RbLuF4 (R-3m)

The starting structure is that of SrF2 (Fm-3m), with Sr replaced by equal parts of Rb and Lu in one ordered arrangement.

VASP relaxed the cell in PBEsol, with PBE PAW potentials (F, Rb_sv, Lu_3), a 520 eV cutoff, Gaussian smearing of 0.02 eV. That geometry also served for the hybrid PBE0@PBE (GPAW). A copy was also relaxed with the machine-learned potential PET-MAD-S 1.6 and PBE (GPAW).

Computing times, on virtual CPUs of a shared server
Method | k-points | One run
PBEsol (VASP) | 7×7×7 | not given
PBE (GPAW) | 7×7×7 | 6.6 min on 2 CPUs
r2SCAN (GPAW) | 7×7×7 | 26 min on 2 CPUs
PBE0@PBE (GPAW) | 4×4×4 | 12 min on 2 CPUs
PET-MAD-S 1.6 | n/a | under 1 s on 1 CPU
One run is the wall time to compute the 6-atom cell from scratch, at fixed geometry with those k-points, plus any analysis of its bands, orbitals and charges, which differs between methods.

PBEsol (VASP): With the Lu_3 pseudopotential, Lu's bonds to O and F come out up to about 1% shorter than in all-electron runs with the same functional, and volumes up to 4% smaller.

Trigonal, R-3m (No. 166, hexagonal axes), with a = 3.893 Å, c = 21.738 Å
F 6c (0, 0, 0.0957), 6c (0, 0, 0.3526)
Rb 3b (0, 0, 1/2)
Lu 3a (0, 0, 0)

Rb has 8 F at 2.73 to 3.20 Å; Lu has 8 F at 2.08 to 2.29 Å.

At 0 K, PBEsol finds no imaginary vibration at the zone centre.

Property | Method and value
Band gap (eV) | PBEsol gives 6.96, PBE0@PBE gives 10.09, PBE gives 6.30
Formation energy (eV/atom) | PBEsol gives −3.734, PET-MAD-S 1.6 gives −3.945, PBE gives −3.583
Volume per atom (Å³) | PBEsol gives 15.85, PET-MAD-S 1.6 gives 16.31, PBE gives 17.11
Mean static permittivity | PBEsol gives 9.2
Bulk modulus (GPa) | PBEsol gives 60, PET-MAD-S 1.6 gives 59
Harmonic-mean electron mass (m_e) | PBEsol gives 0.493, PBE gives 0.501
Mean electronic permittivity | PBEsol gives 2.28
Shear modulus (GPa) | PBEsol gives 30, PET-MAD-S 1.6 gives 28

In PBEsol the gap is indirect; the conduction edge is mainly Lu s, F s and Rb s. In GPAW, PBEsol gives a band gap of 6.21 eV and a volume per atom of 16.28 Å³.